Relaxed structures: ZnSnP2

In ZnSnP2, one Sn atom in 8 was replaced by Si, V or Nb. All runs used one cell of 32 atoms, in which the atoms and the lattice relaxed.

Si substituting for Sn in ZnSnP2 (I-42d), 1 in 8, relaxed in r2SCAN (VASP):
{"group": "I-4", "cell": {"a": 7.944, "c": 22.404}, "sites": [["P", "8g", 0.0102, 0.7443, 0.0657], ["P", "8g", 0.0102, 0.2596, 0.8063], ["P", "8g", 0.0111, 0.2386, 0.3127], ["P", "8g", 0.0119, 0.736, 0.5613], ["Si", "2d", 0, 0.5, 0.75], ["Sn", "2a", 0, 0, 0], ["Sn", "2b", 0, 0, 0.5], ["Sn", "2c", 0, 0.5, 0.25], ["Sn", "8g", 0.2443, 0.2543, 0.6268], ["Zn", "4e", 0, 0, 0.2501], ["Zn", "4f", 0, 0.5, 0.0041], ["Zn", "8g", 0.2447, 0.2543, 0.873]]}

Si substituting for Sn in ZnSnP2 (I-42d), 1 in 8, relaxed in PBEsol (VASP):
{"group": "I-4", "cell": {"a": 7.912, "c": 22.322}, "sites": [["P", "8g", 0.0111, 0.2583, 0.8063], ["P", "8g", 0.0117, 0.7432, 0.0658], ["P", "8g", 0.0124, 0.2373, 0.3126], ["P", "8g", 0.0132, 0.7345, 0.5612], ["Si", "2d", 0, 0.5, 0.75], ["Sn", "2a", 0, 0, 0], ["Sn", "2b", 0, 0, 0.5], ["Sn", "2c", 0, 0.5, 0.25], ["Sn", "8g", 0.2443, 0.2541, 0.6267], ["Zn", "4e", 0, 0, 0.2499], ["Zn", "4f", 0, 0.5, 0.0043], ["Zn", "8g", 0.2442, 0.2545, 0.8729]]}

V substituting for Sn in ZnSnP2 (I-42d), 1 in 8, spin-polarized, relaxed in r2SCAN (VASP):
{"group": "I-4", "cell": {"a": 7.96, "c": 22.471}, "sites": [["P", "8g", 0.0091, 0.2569, 0.8084], ["P", "8g", 0.0106, 0.7411, 0.064], ["P", "8g", 0.0114, 0.7378, 0.5621], ["P", "8g", 0.0119, 0.2384, 0.3122], ["Sn", "2a", 0, 0, 0], ["Sn", "2b", 0, 0, 0.5], ["Sn", "2c", 0, 0.5, 0.25], ["Sn", "8g", 0.2475, 0.252, 0.6264], ["V", "2d", 0, 0.5, 0.75], ["Zn", "4e", 0, 0, 0.2492], ["Zn", "4f", 0, 0.5, 0.0016], ["Zn", "8g", 0.2467, 0.2513, 0.8738]]}

V substituting for Sn in ZnSnP2 (I-42d), 1 in 8, spin-polarized, relaxed in PBEsol (VASP):
{"group": "I-4", "cell": {"a": 7.919, "c": 22.371}, "sites": [["P", "8g", 0.0112, 0.7403, 0.0644], ["P", "8g", 0.0115, 0.2568, 0.8072], ["P", "8g", 0.0128, 0.736, 0.562], ["P", "8g", 0.0132, 0.2369, 0.3122], ["Sn", "2a", 0, 0, 0], ["Sn", "2b", 0, 0, 0.5], ["Sn", "2c", 0, 0.5, 0.25], ["Sn", "8g", 0.2466, 0.2532, 0.6268], ["V", "2d", 0, 0.5, 0.75], ["Zn", "4e", 0, 0, 0.2488], ["Zn", "4f", 0, 0.5, 0.0019], ["Zn", "8g", 0.246, 0.2511, 0.8738]]}

Nb substituting for Sn in ZnSnP2 (I-42d), 1 in 8, spin-polarized, relaxed in r2SCAN (VASP):
{"group": "I-4", "cell": {"a": 7.971, "c": 22.632}, "sites": [["Nb", "2d", 0, 0.5, 0.75], ["P", "8g", 0.0089, 0.2488, 0.811], ["P", "8g", 0.0105, 0.7395, 0.5626], ["P", "8g", 0.012, 0.7389, 0.0624], ["P", "8g", 0.012, 0.2392, 0.3123], ["Sn", "2a", 0, 0, 0], ["Sn", "2b", 0, 0, 0.5], ["Sn", "2c", 0, 0.5, 0.25], ["Sn", "8g", 0.2491, 0.2506, 0.1252], ["Zn", "4e", 0, 0, 0.2498], ["Zn", "4f", 0, 0.5, 0.5004], ["Zn", "8g", 0.249, 0.2501, 0.8747]]}

Nb substituting for Sn in ZnSnP2 (I-42d), 1 in 8, spin-polarized, relaxed in PBEsol (VASP):
{"group": "I-4", "cell": {"a": 7.936, "c": 22.524}, "sites": [["Nb", "2d", 0, 0.5, 0.75], ["P", "8g", 0.0109, 0.249, 0.8102], ["P", "8g", 0.012, 0.7379, 0.5625], ["P", "8g", 0.0129, 0.7381, 0.0627], ["P", "8g", 0.013, 0.2378, 0.3123], ["Sn", "2a", 0, 0, 0], ["Sn", "2b", 0, 0, 0.5], ["Sn", "2c", 0, 0.5, 0.25], ["Sn", "8g", 0.2498, 0.2499, 0.1255], ["Zn", "4e", 0, 0, 0.2496], ["Zn", "4f", 0, 0.5, 0.5], ["Zn", "8g", 0.249, 0.25, 0.8747]]}
